Relaxed structures: Ga2PSb

In Ga2PSb, every P atom was replaced by N or As. Each began in the structure of Ga2PSb, and the atoms and the lattice relaxed within its symmetry.

Ga2NSb (R3m), unstable to distortion according to a learned potential, relaxed in PBEsol (VASP):
{"group": "R3m", "cell": {"a": 3.15, "c": 49.856}, "sites": [["Ga", "3a", 0, 0, 0.2735], ["Ga", "3a", 0, 0, 0.4919], ["Ga", "3a", 0, 0, 0.7126], ["Ga", "3a", 0, 0, 0.9929], ["N", "3a", 0, 0, 0.6724], ["N", "3a", 0, 0, 0.9537], ["Sb", "3a", 0, 0, 0.2189], ["Sb", "3a", 0, 0, 0.434]]}

Ga2AsSb (R3m), held on the lattice of Ga2PSb, relaxed in PBEsol (VASP):
{"group": "R3m", "cell": {"a": 4.089, "c": 40.127}, "sites": [["As", "3a", 0, 0, 0.6849], ["As", "3a", 0, 0, 0.9398], ["Ga", "3a", 0, 0, 0.0001], ["Ga", "3a", 0, 0, 0.255], ["Ga", "3a", 0, 0, 0.4997], ["Ga", "3a", 0, 0, 0.7449], ["Sb", "3a", 0, 0, 0.1902], ["Sb", "3a", 0, 0, 0.4355]]}
